UAg2Ge2 (I4/mmm)

This crystal was modelled from UCu2Ge2 (I4/mmm) by replacing Cu by Ag.

Method
Structure relaxed by PBEsol in our DFT code. Also run on that structure: the hybrid HSE06 (our DFT code).

Computing times, on virtual CPUs of a shared AMD EPYC server
Method | k-points | One run
PBEsol (our DFT code) | 10×10×10 | 73 s on 2 CPUs
r2SCAN+SOC (VASP) | 10×10×10 | not given
r2SCAN (VASP) | 10×10×10 | not given
r2SCAN-L (VASP) | 10×10×10 | not given
HSE06 (our DFT code) | 8×8×8 | 14 min on 16 CPUs
One run is the wall time to compute the 5-atom cell from scratch, at fixed geometry with those k-points, plus any analysis of its bands, orbitals and charges, which differs between methods.

In compounds of U, Np and Pu the orbital moment opposes the spin and is usually the larger, so a spin moment doesn't compare with a measured moment. Several 5f metals to which DFT gives moments, such as δ-Pu and UAl2, really have no magnetic order. Spin-orbit coupling is strong in a 5f shell, and a method leaves it out unless its name or settings say otherwise. Spin-orbit coupling splits 5f bands by about 1 eV, so the gaps, masses and densities of states of a method without it are rough. PBEsol: Without a Hubbard U, the 5f levels lie too near the Fermi level, and PBEsol's volumes for magnetic 5f compounds are typically 4 to 5% below the measured ones. HSE06: A partly filled 5f shell can settle in one of several states, which need not be the lowest, nor the same in every cell. HSE06 tends to make a metal's bands too wide and its moments too large, so a GGA is often nearer to measurement. The density of states is a broadened average over interpolated bands, and can be 20% or more from the value at the Fermi level itself. Bulk UAg2Ge2 was computed with parallel spins. At its relaxed geometry under PBEsol, the lower of two antiparallel starts ends within 15 meV per magnetic atom, so the true order is left open.

Structure
data_UAg2Ge2
_symmetry_space_group_name_H-M 'I4/mmm'
_symmetry_Int_Tables_number 139
_cell_length_a 4.05
_cell_length_b 4.05
_cell_length_c 11.489
_cell_angle_alpha 90
_cell_angle_beta 90
_cell_angle_gamma 90
loop_
_atom_site_label
_atom_site_fract_x
_atom_site_fract_y
_atom_site_fract_z
Ag1 0 0.5 0.25
Ge1 0 0 0.3947
U1 0 0 0

Stability
At 0 K, the machine-learned potential SevenNet-0 finds no imaginary vibration in a supercell of 40 atoms.

Properties
Property | PBEsol | HSE06
Formation energy (eV/atom) | −0.002 | n/a
Spin moment per atom (μB) | 0.54 | 0.59
Volume per atom (Å³) | 18.85 | n/a
Density of states at E_F (states/eV per atom) | 1.53 | 0.27

It has no band gap in PBEsol, and the states at the Fermi level are mainly U f. It has none in HSE06 either. r2SCAN in the program VASP disagrees on the formation energy, giving −0.191 eV/atom.